Hg5Zn3SSe7 (R3m)

This crystal was derived from Cd5Zn3SSe7 (R3m; itself made from CdSe by substitution) by replacing Cd by Hg.

Method
The geometry is from PBEsol (VASP, 450 eV cutoff) under symmetry constraints. Values from the machine-learned potential PET-OMat-S follow a separate relaxation.

Computing times, on virtual CPUs of a shared server
Method | k-points | One run
PBEsol (VASP) | 7×7×7 | 3.1 min on 8 CPUs
PET-OMat-S | n/a | under 1 s on 1 CPU
One run is the wall time to compute the 16-atom cell from scratch, at fixed geometry with those k-points, plus any analysis of its bands, orbitals and charges, which differs between methods.

The formation energy's elemental references include the S8 molecule.

Structure
Trigonal, R3m (No. 160, hexagonal axes), with a = 4.174 Å, c = 82.768 Å
S 3a (0, 0, 0.9652)
Zn 3a (0, 0, 0.5043), 3a (0, 0, 0.8757), 3a (0, 0, 0.2473)
Se 3a (0, 0, 0.3418), 3a (0, 0, 0.7196), 3a (0, 0, 0.0973), 3a (0, 0, 0.4749), 3a (0, 0, 0.8462), 3a (0, 0, 0.2178), 3a (0, 0, 0.5893)
Hg 3a (0, 0, 0.9957), 3a (0, 0, 0.3734), 3a (0, 0, 0.7512), 3a (0, 0, 0.1290), 3a (0, 0, 0.6214)

Zn has 4 Se at 2.44 to 2.52 Å.

Stability
At 0 K, PET-OMat-S finds no imaginary vibration in a supercell of 64 atoms.

Properties
Method | Formation energy (eV/atom) | Volume per atom (Å³) | Bulk modulus (GPa)
PBEsol | −0.344 | 26.02 | n/a
PET-OMat-S | −0.353 | 27.54 | 47

It has no band gap in PBEsol. mBJ in the program VASP has no result, as it failed a test of convergence.